Relaxed structures: NbW2MoS8

Biaxial strain was applied to NbW2MoS8 in the (0001) plane. Positive strain is tensile. The atoms and the rest of the lattice relaxed, so that the only stress is the imposed one.

NbW2MoS8 (P3m1), -1% biaxial strain in the (0001) plane, relaxed in PBE+D3(BJ) (GPAW):
{"group": "P3m1", "cell": {"a": 3.155, "c": 24.107}, "sites": [["Mo", "1c", "2/3", "1/3", 0.1253], ["Nb", "1a", 0, 0, 0.3746], ["S", "1a", 0, 0, 0.0605], ["S", "1a", 0, 0, 0.1902], ["S", "1a", 0, 0, 0.5594], ["S", "1a", 0, 0, 0.69], ["S", "1c", "2/3", "1/3", 0.3076], ["S", "1c", "2/3", "1/3", 0.4416], ["S", "1c", "2/3", "1/3", 0.81], ["S", "1c", "2/3", "1/3", 0.9406], ["W", "1a", 0, 0, 0.8753], ["W", "1c", "2/3", "1/3", 0.6247]]}

NbW2MoS8 (P3m1), +1% biaxial strain in the (0001) plane, relaxed in PBE+D3(BJ) (GPAW):
{"group": "P3m1", "cell": {"a": 3.219, "c": 23.967}, "sites": [["Mo", "1c", "2/3", "1/3", 0.1252], ["Nb", "1a", 0, 0, 0.3746], ["S", "1a", 0, 0, 0.0609], ["S", "1a", 0, 0, 0.1896], ["S", "1a", 0, 0, 0.5601], ["S", "1a", 0, 0, 0.6895], ["S", "1c", "2/3", "1/3", 0.3082], ["S", "1c", "2/3", "1/3", 0.441], ["S", "1c", "2/3", "1/3", 0.8106], ["S", "1c", "2/3", "1/3", 0.9401], ["W", "1a", 0, 0, 0.8754], ["W", "1c", "2/3", "1/3", 0.6248]]}

NbW2MoS8 (P3m1), +2% biaxial strain in the (0001) plane, relaxed in PBE+D3(BJ) (GPAW):
{"group": "P3m1", "cell": {"a": 3.251, "c": 23.9}, "sites": [["Mo", "1c", "2/3", "1/3", 0.1252], ["Nb", "1a", 0, 0, 0.3745], ["S", "1a", 0, 0, 0.0611], ["S", "1a", 0, 0, 0.1893], ["S", "1a", 0, 0, 0.5604], ["S", "1a", 0, 0, 0.6893], ["S", "1c", "2/3", "1/3", 0.3084], ["S", "1c", "2/3", "1/3", 0.4407], ["S", "1c", "2/3", "1/3", 0.8109], ["S", "1c", "2/3", "1/3", 0.9399], ["W", "1a", 0, 0, 0.8754], ["W", "1c", "2/3", "1/3", 0.6248]]}

NbW2MoS8 (P3m1), +2% biaxial strain in the (0001) plane, other dimensions held, relaxed in PBE+D3(BJ) (GPAW):
{"group": "P3m1", "cell": {"a": 3.251, "c": 24.037}, "sites": [["Mo", "1c", "2/3", "1/3", 0.1253], ["Nb", "1a", 0, 0, 0.3746], ["S", "1a", 0, 0, 0.0616], ["S", "1a", 0, 0, 0.1891], ["S", "1a", 0, 0, 0.5606], ["S", "1a", 0, 0, 0.6888], ["S", "1c", "2/3", "1/3", 0.3088], ["S", "1c", "2/3", "1/3", 0.4405], ["S", "1c", "2/3", "1/3", 0.8112], ["S", "1c", "2/3", "1/3", 0.9395], ["W", "1a", 0, 0, 0.8753], ["W", "1c", "2/3", "1/3", 0.6247]]}
